Relaxed structures: Cs2TeI6

In Cs2TeI6, every Cs atom was replaced by K or Rb. Each began in the structure of Cs2TeI6, and the atoms and the lattice relaxed within its symmetry.

Cs2TeI6 (Fm-3m), relaxed in r2SCAN50 (VASP):
{"group": "Fm-3m", "cell": {"a": 11.753}, "sites": [["Cs", "8c", 0.25, 0.25, 0.25], ["I", "24e", 0, 0, 0.2468], ["Te", "4a", 0, 0, 0]]}

Cs2TeI6 (Fm-3m), relaxed in AM05 (SIESTA):
{"group": "Fm-3m", "cell": {"a": 11.85}, "sites": [["Cs", "8c", 0.25, 0.25, 0.25], ["I", "24e", 0, 0, 0.2503], ["Te", "4a", 0, 0, 0]]}

K2TeI6 (Fm-3m), unstable to distortion according to a learned potential, relaxed in r2SCAN+D3(BJ)-ATM (our DFT code):
{"group": "Fm-3m", "cell": {"a": 11.581}, "sites": [["I", "24e", 0, 0, 0.2533], ["K", "8c", 0.25, 0.25, 0.25], ["Te", "4a", 0, 0, 0]]}

K2TeI6 (Fm-3m), unstable to distortion according to a learned potential, relaxed in HSE06 (our DFT code):
{"group": "Fm-3m", "cell": {"a": 11.741}, "sites": [["I", "24e", 0, 0, 0.2491], ["K", "8c", 0.25, 0.25, 0.25], ["Te", "4a", 0, 0, 0]]}

K2TeI6 (Fm-3m), unstable to distortion according to a learned potential, relaxed in r2SCAN50 (VASP):
{"group": "Fm-3m", "cell": {"a": 11.563}, "sites": [["I", "24e", 0, 0, 0.2499], ["K", "8c", 0.25, 0.25, 0.25], ["Te", "4a", 0, 0, 0]]}

K2TeI6 (Fm-3m), unstable to distortion according to a learned potential, relaxed in AM05 (SIESTA):
{"group": "Fm-3m", "cell": {"a": 11.666}, "sites": [["I", "24e", 0, 0, 0.2532], ["K", "8c", 0.25, 0.25, 0.25], ["Te", "4a", 0, 0, 0]]}

Rb2TeI6 (Fm-3m), unstable to distortion according to a learned potential, relaxed in HSE06 (our DFT code):
{"group": "Fm-3m", "cell": {"a": 11.831}, "sites": [["I", "24e", 0, 0, 0.2476], ["Rb", "8c", 0.25, 0.25, 0.25], ["Te", "4a", 0, 0, 0]]}

Rb2TeI6 (Fm-3m), unstable to distortion according to a learned potential, relaxed in r2SCAN50 (VASP):
{"group": "Fm-3m", "cell": {"a": 11.626}, "sites": [["I", "24e", 0, 0, 0.2489], ["Rb", "8c", 0.25, 0.25, 0.25], ["Te", "4a", 0, 0, 0]]}

Rb2TeI6 (Fm-3m), unstable to distortion according to a learned potential, relaxed in AM05 (SIESTA):
{"group": "Fm-3m", "cell": {"a": 11.742}, "sites": [["I", "24e", 0, 0, 0.252], ["Rb", "8c", 0.25, 0.25, 0.25], ["Te", "4a", 0, 0, 0]]}

Rb2TeI6 (Fm-3m), held on the lattice of Cs2TeI6, relaxed in HSE06 (our DFT code):
{"group": "Fm-3m", "cell": {"a": 11.98}, "sites": [["I", "24e", 0, 0, 0.2451], ["Rb", "8c", 0.25, 0.25, 0.25], ["Te", "4a", 0, 0, 0]]}

Rb2TeI6 (Fm-3m), held on the lattice of Cs2TeI6, relaxed in r2SCAN50 (VASP):
{"group": "Fm-3m", "cell": {"a": 11.751}, "sites": [["I", "24e", 0, 0, 0.2469], ["Rb", "8c", 0.25, 0.25, 0.25], ["Te", "4a", 0, 0, 0]]}

Rb2TeI6 (Fm-3m), held on the lattice of Cs2TeI6, relaxed in AM05 (SIESTA):
{"group": "Fm-3m", "cell": {"a": 11.849}, "sites": [["I", "24e", 0, 0, 0.2502], ["Rb", "8c", 0.25, 0.25, 0.25], ["Te", "4a", 0, 0, 0]]}
